PtAg2Zn3 (P4/mmm)

PtAg2Zn3 was modelled from NiAu2Zn3 (P4/mmm) by replacing Ni by Pt, then replacing Au by Ag.

Structure relaxed by r2SCAN in a DFT program. Relaxed separately: the hybrid HSE06, PBEsol and the machine-learned potential PET-MAD-S 1.6.

Computing times, on virtual CPUs of a shared AMD EPYC server
Method | k-points | One run
r2SCAN | 13×13×4 | 52 s on 1 CPU
PBEsol | 13×13×4 | 38 s on 1 CPU
r2SCAN+SOC | 13×13×4 | 81 s on 2 CPUs
HSE06 | 11×11×3 | 55 s on 4 CPUs
PET-MAD-S 1.6 | n/a | under 1 s on 1 CPU
One run is the wall time to compute the 6-atom cell from scratch, at fixed geometry with those k-points, plus any analysis of its bands, orbitals and charges, which differs between methods.

HSE06 tends to make a metal's bands too wide and its moments too large, so a GGA is often nearer to measurement. The density of states is a broadened average over interpolated bands, and can be 20% or more from the value at the Fermi level itself.

Property | r2SCAN | HSE06 | PBEsol | PET-MAD-S 1.6
Formation energy (eV/atom) | −0.226 | −0.283 | −0.229 | −0.246
Volume per atom (Å³) | 15.08 | 15.52 | 14.78 | 15.15
Bulk modulus (GPa) | n/a | 106 | 134 | 102
Density of states at E_F (states/eV per atom) | 0.25 | 0.18 | 0.24 | n/a
Highest phonon at Γ (cm⁻¹) | 195 | 191 | 198 | 192

It has no band gap in r2SCAN. It has none in HSE06 either.

At 0 K, r2SCAN finds no imaginary vibration at the zone centre.

The crystal is tetragonal (P4/mmm). Its primitive cell in fractional coordinates:
a, b, c = 2.888, 2.888, 10.844 Å; α, β, γ = 90°, 90°, 90°
Pt 0 0 0
Zn 0.5 0.5 0.5
Zn 0.5 0.5 0.1557
Zn 0.5 0.5 0.8443
Ag 0 0 0.3297
Ag 0 0 0.6703